Relaxed structures: TiNiSi2

One point defect at a time was put into TiNiSi2: Si vacancy; Ni-on-Si antisite; Ni vacancy. The perfect cell has 32 atoms. Its lattice was held, and the atoms relaxed.

A neutral Si vacancy in TiNiSi2 (P4/mmm), 32-atom cell, relaxed in PBE (VASP):
{"group": "Immm", "cell": {"a": 7.625, "b": 7.625, "c": 14.144}, "sites": [["Ni", "8l", 0, 0.2544, 0.3656], ["Ni", "8l", 0, 0.2621, 0.1285], ["Si", "2b", 0, 0.5, 0.5], ["Si", "2c", 0, 0, 0.5], ["Si", "2d", 0, 0.5, 0], ["Si", "4i", 0, 0, 0.2417], ["Si", "4j", 0, 0.5, 0.2472], ["Si", "8k", 0.25, 0.25, 0.25], ["Si", "8n", 0.2227, 0.2459, 0], ["Ti", "8m", 0.2396, 0, 0.3763], ["Ti", "8m", 0.248, 0.5, 0.3782]]}

A neutral Ni-on-Si antisite in TiNiSi2 (P4/mmm), 32-atom cell, relaxed in PBE (VASP):
{"group": "Immm", "cell": {"a": 7.625, "b": 7.625, "c": 14.144}, "sites": [["Ni", "2a", 0, 0, 0], ["Ni", "8l", 0, 0.2471, 0.1279], ["Ni", "8l", 0, 0.2476, 0.3716], ["Si", "2b", 0, 0.5, 0.5], ["Si", "2c", 0, 0, 0.5], ["Si", "2d", 0, 0.5, 0], ["Si", "4i", 0, 0, 0.2476], ["Si", "4j", 0, 0.5, 0.2447], ["Si", "8k", 0.25, 0.25, 0.25], ["Si", "8n", 0.2246, 0.2403, 0], ["Ti", "8m", 0.2408, 0.5, 0.3721], ["Ti", "8m", 0.2471, 0, 0.3774]]}

A neutral Ni vacancy in TiNiSi2 (P4/mmm), 32-atom cell, relaxed in PBE (VASP):
{"group": "I4/mmm", "cell": {"a": 7.625, "c": 14.144}, "sites": [["Ni", "2a", 0, 0, 0], ["Ni", "4c", 0, 0.5, 0], ["Ni", "4d", 0, 0.5, 0.25], ["Ni", "4e", 0, 0, 0.2278], ["Si", "16n", 0, 0.2501, 0.118], ["Si", "16n", 0, 0.2585, 0.3703], ["Ti", "8f", 0.25, 0.25, 0.25], ["Ti", "8h", 0.2316, 0.2316, 0.5]]}
